Relaxed structures: Ca2CuO3

In Ca2CuO3, every Ca atom was replaced by Mg, Sr or Cd. Each began in the structure of Ca2CuO3, and the atoms and the lattice relaxed within its symmetry.

Ca2CuO3 (Immm), relaxed in PBE (CP2K):
{"group": "Immm", "cell": {"a": 3.31, "b": 3.85, "c": 12.239}, "sites": [["Ca", "4j", 0, 0.5, 0.3508], ["Cu", "2d", 0, 0.5, 0], ["O", "2a", 0, 0, 0], ["O", "4j", 0, 0.5, 0.1606]]}

Mg2CuO3 (Immm), unstable to distortion according to a learned potential, relaxed in PBEsol (VASP):
{"group": "Immm", "cell": {"a": 2.911, "b": 3.655, "c": 11.24}, "sites": [["Cu", "2d", 0, 0.5, 0], ["Mg", "4j", 0, 0.5, 0.3463], ["O", "2a", 0, 0, 0], ["O", "4j", 0, 0.5, 0.1687]]}

Sr2CuO3 (Immm), relaxed in PBE (CP2K):
{"group": "Immm", "cell": {"a": 3.574, "b": 3.995, "c": 12.765}, "sites": [["Cu", "2d", 0, 0.5, 0], ["O", "2a", 0, 0, 0], ["O", "4j", 0, 0.5, 0.1546], ["Sr", "4j", 0, 0.5, 0.3534]]}

Cd2CuO3 (Immm), unstable to distortion according to a learned potential, relaxed in PBEsol (VASP):
{"group": "Immm", "cell": {"a": 3.16, "b": 3.761, "c": 12.131}, "sites": [["Cd", "4j", 0, 0.5, 0.3477], ["Cu", "2d", 0, 0.5, 0], ["O", "2a", 0, 0, 0], ["O", "4j", 0, 0.5, 0.1598]]}

Cd2CuO3 (Immm), unstable to distortion according to a learned potential, relaxed in PBE (CP2K):
{"group": "Immm", "cell": {"a": 3.24, "b": 3.827, "c": 12.329}, "sites": [["Cd", "4j", 0, 0.5, 0.3476], ["Cu", "2d", 0, 0.5, 0], ["O", "2a", 0, 0, 0], ["O", "4j", 0, 0.5, 0.1598]]}

Sr2CuO3 (Immm), held on the lattice of Ca2CuO3, relaxed in PBEsol (VASP):
{"group": "Immm", "cell": {"a": 3.236, "b": 3.781, "c": 12.036}, "sites": [["Cu", "2d", 0, 0.5, 0], ["O", "2a", 0, 0, 0], ["O", "4j", 0, 0.5, 0.1565], ["Sr", "4j", 0, 0.5, 0.3516]]}

Sr2CuO3 (Immm), held on the lattice of Ca2CuO3, relaxed in PBE (CP2K):
{"group": "Immm", "cell": {"a": 3.31, "b": 3.85, "c": 12.239}, "sites": [["Cu", "2d", 0, 0.5, 0], ["O", "2a", 0, 0, 0], ["O", "4j", 0, 0.5, 0.1566], ["Sr", "4j", 0, 0.5, 0.3518]]}
